Magnetic moments of BaCaV2O7 (Immm)

The starting structure is that of BaSrTa2O7 (Immm), with Ta replaced by V, and Sr replaced by Ca.

Method
VASP relaxed the atoms and the lattice in PBE+U, with PBE PAW potentials (O, Ca_pv, V_pv, Ba_sv_GW), a 520 eV cutoff, Gaussian smearing of 0.05 eV, U = 3.25 eV on V d and 6×6×6 k-points along the computed cell's own vectors. r2SCAN was run once at that geometry, with no U, from the same starting spins. The spins are collinear and spin–orbit coupling is left out, so no moment has an orbital part. An atom's moment is the part within a sphere round it, so the atoms' moments needn't add up to the cell's.

Computing times, on virtual CPUs of a shared server
Method | k-points | Work | Runs | Total CPU time
PBE+U (VASP) | 6×6×6 | 1 cell of 22 atoms, relaxed | 4 | 6.2 h
r2SCAN (VASP) | 6×6×6 | 1 cell of 22 atoms, fixed geometry | 1 | 2.4 h
A total includes any relaxation, mostly from another method's geometry, and further runs for band edges, spin states, other properties or references, whose cells and meshes can differ.

A machine-learned potential finds that the relaxed structure, once disturbed, distorts and gains about 46 meV per atom or more. The PBE+U formation energy is against the pure elements, each relaxed by the same method but with no U on V. It includes the fitted corrections of Wang et al. (2021) that the Materials Project uses: −0.687 eV for each O and −1.700 eV for each V. In a test on known compounds, such values lay typically 0.05 eV per atom from measured enthalpies, and over 0.18 in one case of ten. It doesn't show whether the crystal is stable against other compounds.

Structure
The crystal is orthorhombic (Immm). Its 22-atom cell in extended XYZ format, in Å:
22
Lattice="-3.8572 0 0 0 7.5089 0 1.9286 -3.7545 -9.7451" pbc="T T T"
O 0 0 -1.455
O -1.929 1.861 -1.756
O 0 -1.894 -7.989
O 0 1.506 -3.669
O 0 5.246 0
O -1.929 5.648 -1.756
O -1.929 -2.249 -6.076
O 0 2.263 0
O -1.929 2.249 -6.076
O 0 3.754 -2.244
O -1.929 3.754 -8.29
O 0 1.894 -7.989
O 0 6.003 -3.669
O -1.929 0 -7.501
Ca -1.929 3.754 0
Ca -1.929 0 0
V -1.929 1.882 -7.799
V -1.929 -1.882 -7.799
V 0 1.873 -1.946
V 0 5.636 -1.946
Ba 0 3.754 -5.075
Ba -1.929 0 -4.67

Spin moments in μB, in the same order of atoms:
PBE+U: 0.00 0.00 0.00 0.00 0.00 0.00 0.00 0.00 0.00 0.00 0.00 0.00 0.00 0.00 0.00 0.00 0.00 0.00 0.00 0.00 0.00 0.00
r2SCAN: 0.00 0.00 0.00 0.00 0.00 0.00 0.00 0.00 0.00 0.00 0.00 0.00 0.00 0.00 0.00 0.00 0.00 0.00 0.00 0.00 0.00 0.00

Results
Property | Method and value
Net spin moment of the 22-atom cell | PBE+U gives 0.00 μB, r2SCAN gives 0.00 μB
Formation energy | PBE+U gives −2.787 eV/atom
Volume | PBE+U gives 12.83 Å³ per atom

In PBE+U the state given has no atom with a moment of 0.1 μB or more, and a gap at the computed k-points. Its spins started with sizes of 3 μB on V. The crystal was first relaxed from a start with parallel spins, and two other patterns of signs were then tried at that geometry. Both ended with much the same moments as the first. An order that wasn't tried may lie lower. The relaxation kept the symmetry of the atoms and their starting spins. Any distortions of under 0.02 Å were then averaged out.